Computed properties of Pt3Cu5 (I-4m2)

Pt3Cu5 was built from Pt3Pd5 (I-4m2) by replacing Pd by Cu.

The geometry is from r2SCAN (VASP, 500 eV cutoff) under symmetry constraints. Single-point runs followed with the hybrid HSE06 (VASP). Values from the machine-learned potential PET-OMat-S and BEEF-vdW (VASP) follow a separate relaxation.

Computing times, on virtual CPUs of a shared Intel Xeon server
Method | k-points | One run
r2SCAN (VASP) | 9×9×9 | not given
r2SCAN (GPAW) | 9×9×9 | 14 min on 8 CPUs
BEEF-vdW (VASP) | 9×9×9 | not given
HSE06 (VASP) | 8×8×8 | not given
PET-OMat-S | n/a | under 1 s on 1 CPU
One run is the wall time to compute the 8-atom cell from scratch, at fixed geometry with those k-points, plus any analysis of its bands, orbitals and charges, which differs between methods. HSE06 (VASP) takes its exact exchange from every second k-point along each axis.

HSE06 tends to make a metal's bands too wide and its moments too large, so a GGA is often nearer to measurement. BEEF-vdW is a GGA with nonlocal correlation for dispersion forces, fitted with surface chemistry in mind. The density of states is a broadened average over interpolated bands, and can be 20% or more from the value at the Fermi level itself.

Property | r2SCAN | HSE06 | PET-OMat-S | BEEF-vdW
Formation energy (eV/atom) | −0.158 | n/a | −0.138 | −0.135
Volume per atom (Å³) | 13.07 | n/a | 13.35 | 13.76
Bulk modulus (GPa) | n/a | n/a | 179 | n/a
Density of states at E_F (states/eV per atom) | 0.50 | 0.29 | n/a | 0.51

It has no band gap in r2SCAN, and the states at the Fermi level are mainly Pt d and Cu d. It has none in HSE06 either.

At 0 K, PET-OMat-S finds no imaginary vibration in a supercell of 32 atoms.

data_Pt3Cu5
_symmetry_space_group_name_H-M 'I-4m2'
_symmetry_Int_Tables_number 119
_cell_length_a 3.722
_cell_length_b 3.722
_cell_length_c 15.09
_cell_angle_alpha 90
_cell_angle_beta 90
_cell_angle_gamma 90
loop_
_atom_site_label
_atom_site_fract_x
_atom_site_fract_y
_atom_site_fract_z
Cu1 0 0 0
Cu2 0 0 0.2496
Cu3 0 0.5 0.1283
Pt1 0 0 0.5
Pt2 0.5 0 0.1308